Relaxed structures: Al

The crystal structure of Al was changed from hcp to bcc or fcc. The composition was held, and the atoms and the lattice relaxed within each structure's symmetry.

Al (Im-3m), unstable to distortion according to a learned potential, relaxed in PBE (ABINIT):
{"group": "Im-3m", "cell": {"a": 3.232}, "sites": [["Al", "2a", 0, 0, 0]]}
